Relaxed structures: TiSi2

Biaxial strain was applied to TiSi2 in the (010) plane. Positive strain is tensile. The atoms and the rest of the lattice relaxed, so that the only stress is the imposed one.

TiSi2 (Fddd), -1% biaxial strain in the (010) plane, relaxed in r2SCAN (our DFT code):
{"group": "Fddd", "origin": 2, "cell": {"a": 4.734, "b": 8.243, "c": 8.433}, "sites": [["Si", "16f", 0.125, 0.2879, 0.125], ["Ti", "8b", 0.125, 0.125, 0.625]]}

TiSi2 (Fddd), -1% biaxial strain in the (010) plane, relaxed in PBEsol (our DFT code):
{"group": "Fddd", "origin": 2, "cell": {"a": 4.714, "b": 8.196, "c": 8.411}, "sites": [["Si", "16f", 0.125, 0.289, 0.125], ["Ti", "8b", 0.125, 0.125, 0.625]]}

TiSi2 (Fddd), -1% biaxial strain in the (010) plane, relaxed in LDA (VASP):
{"group": "Fddd", "origin": 2, "cell": {"a": 4.691, "b": 8.157, "c": 8.364}, "sites": [["Si", "16f", 0.125, 0.2896, 0.125], ["Ti", "8b", 0.125, 0.125, 0.625]]}

TiSi2 (Fddd), +1% biaxial strain in the (010) plane, relaxed in r2SCAN (our DFT code):
{"group": "Fddd", "origin": 2, "cell": {"a": 4.829, "b": 8.222, "c": 8.603}, "sites": [["Si", "16f", 0.125, 0.2875, 0.125], ["Ti", "8b", 0.125, 0.125, 0.625]]}

TiSi2 (Fddd), +1% biaxial strain in the (010) plane, relaxed in PBEsol (our DFT code):
{"group": "Fddd", "origin": 2, "cell": {"a": 4.809, "b": 8.169, "c": 8.581}, "sites": [["Si", "16f", 0.125, 0.2887, 0.125], ["Ti", "8b", 0.125, 0.125, 0.625]]}

TiSi2 (Fddd), +1% biaxial strain in the (010) plane, relaxed in LDA (VASP):
{"group": "Fddd", "origin": 2, "cell": {"a": 4.786, "b": 8.129, "c": 8.533}, "sites": [["Si", "16f", 0.125, 0.2893, 0.125], ["Ti", "8b", 0.125, 0.125, 0.625]]}

TiSi2 (Fddd), +2% biaxial strain in the (010) plane, relaxed in r2SCAN (our DFT code):
{"group": "Fddd", "origin": 2, "cell": {"a": 4.877, "b": 8.211, "c": 8.688}, "sites": [["Si", "16f", 0.125, 0.2873, 0.125], ["Ti", "8b", 0.125, 0.125, 0.625]]}

TiSi2 (Fddd), +2% biaxial strain in the (010) plane, relaxed in PBEsol (our DFT code):
{"group": "Fddd", "origin": 2, "cell": {"a": 4.857, "b": 8.156, "c": 8.666}, "sites": [["Si", "16f", 0.125, 0.2885, 0.125], ["Ti", "8b", 0.125, 0.125, 0.625]]}

TiSi2 (Fddd), +2% biaxial strain in the (010) plane, relaxed in LDA (VASP):
{"group": "Fddd", "origin": 2, "cell": {"a": 4.833, "b": 8.116, "c": 8.617}, "sites": [["Si", "16f", 0.125, 0.2892, 0.125], ["Ti", "8b", 0.125, 0.125, 0.625]]}

TiSi2 (Fddd), +2% biaxial strain in the (010) plane, other dimensions held, relaxed in r2SCAN (our DFT code):
{"group": "Fddd", "origin": 2, "cell": {"a": 4.877, "b": 8.231, "c": 8.688}, "sites": [["Si", "16f", 0.125, 0.2872, 0.125], ["Ti", "8b", 0.125, 0.125, 0.625]]}

TiSi2 (Fddd), +2% biaxial strain in the (010) plane, other dimensions held, relaxed in PBEsol (our DFT code):
{"group": "Fddd", "origin": 2, "cell": {"a": 4.857, "b": 8.182, "c": 8.666}, "sites": [["Si", "16f", 0.125, 0.2885, 0.125], ["Ti", "8b", 0.125, 0.125, 0.625]]}

TiSi2 (Fddd), +2% biaxial strain in the (010) plane, other dimensions held, relaxed in LDA (VASP):
{"group": "Fddd", "origin": 2, "cell": {"a": 4.833, "b": 8.145, "c": 8.617}, "sites": [["Si", "16f", 0.125, 0.2892, 0.125], ["Ti", "8b", 0.125, 0.125, 0.625]]}
